Relaxed structures: LuN

Biaxial strain was applied to LuN in the (001) plane. Positive strain is tensile. The atoms and the rest of the lattice relaxed, so that the only stress is the imposed one.

LuN (Fm-3m), -0.8% biaxial strain in the (001) plane, relaxed in PBEsol (VASP):
{"group": "I4/mmm", "cell": {"a": 3.296, "c": 4.714}, "sites": [["Lu", "2a", 0, 0, 0], ["N", "2b", 0, 0, 0.5]]}

LuN (Fm-3m), +0.8% biaxial strain in the (001) plane, relaxed in PBEsol (VASP):
{"group": "I4/mmm", "cell": {"a": 3.349, "c": 4.683}, "sites": [["Lu", "2a", 0, 0, 0], ["N", "2b", 0, 0, 0.5]]}

LuN (Fm-3m), +1.6% biaxial strain in the (001) plane, relaxed in PBEsol (VASP):
{"group": "I4/mmm", "cell": {"a": 3.375, "c": 4.669}, "sites": [["Lu", "2a", 0, 0, 0], ["N", "2b", 0, 0, 0.5]]}

LuN (Fm-3m), +1.6% biaxial strain in the (001) plane, other dimensions held, relaxed in PBEsol (VASP):
{"group": "I4/mmm", "cell": {"a": 3.375, "c": 4.698}, "sites": [["Lu", "2a", 0, 0, 0], ["N", "2b", 0, 0, 0.5]]}
